Relaxed structures: LiNbO3

One point defect at a time was put into LiNbO3: Li-on-Nb antisite; F interstitial. The perfect cell has 40 atoms. Its lattice was held, and the atoms relaxed.

A neutral Li-on-Nb antisite in LiNbO3 (R3c), 40-atom cell, relaxed in LDA (VASP):
{"group": "R3", "cell": {"a": 10.144, "c": 13.69}, "sites": [["Li", "3a", 0, 0, 0.2847], ["Li", "3a", 0, 0, 0.796], ["Li", "3a", 0, 0, 0.9909], ["Li", "9b", 0.0012, 0.5008, 0.7785], ["Li", "9b", 0.1729, 0.3496, 0.6152], ["Nb", "3a", 0, 0, 0.5008], ["Nb", "9b", 0.0002, 0.5015, 0.9988], ["Nb", "9b", 0.17, 0.8278, 0.8293], ["O", "9b", 0.0023, 0.8179, 0.7331], ["O", "9b", 0.0037, 0.6845, 0.2356], ["O", "9b", 0.0051, 0.3204, 0.7308], ["O", "9b", 0.0099, 0.1858, 0.2309], ["O", "9b", 0.0152, 0.163, 0.888], ["O", "9b", 0.0159, 0.8558, 0.3996], ["O", "9b", 0.1693, 0.6932, 0.7287], ["O", "9b", 0.1738, 0.0217, 0.5654]]}

A neutral F interstitial in LiNbO3 (R3c), 40-atom cell, spin-polarized, relaxed in LDA (VASP):
41
Lattice="0 5.8564 4.5634 -5.0718 -2.9282 4.5634 5.0718 -2.9282 4.5634" pbc="T T T"
Nb -2.508 -1.401 2.325
Nb 2.523 -1.446 2.308
Nb 0.007 2.934 2.297
Li 0.026 0.053 3.083
O 1.981 0.017 3.468
O -0.967 -1.59 3.693
O -0.919 1.701 3.694
Nb -5.036 -2.872 4.591
Li -0.055 3.03 5.216
Li -2.456 -1.45 5.303
Li 2.416 -1.475 5.399
O 1.031 0.661 5.53
O -1.519 -3.135 5.892
O 3.511 0.107 5.875
O -1.944 2.98 5.895
O 0.93 4.584 5.913
O 3.579 -3.013 5.991
O -4.346 -1.494 5.969
O 0.48 -1.536 5.978
O -1.701 0.319 6.029
F 0.258 2.203 6.909
Nb -0.088 0.094 6.969
Li 0.025 -2.948 7.456
Li -2.606 1.459 7.623
Li 2.617 1.581 7.71
O -0.891 -4.543 8.138
O 1.88 -2.921 8.246
O -0.833 -1.364 8.179
O 1.568 -0.03 8.196
O 4.464 1.436 8.247
O -3.389 3.158 8.241
O -3.52 -0.164 8.286
O 1.757 3.269 8.452
O -0.851 1.153 8.582
Nb -0.004 2.841 9.03
Nb -2.455 -1.459 9.125
Nb 2.49 -1.387 9.147
Li -0.064 0.08 10.071
O 0.959 -1.541 10.542
O 0.931 1.748 10.521
O -2.033 -0.23 10.646
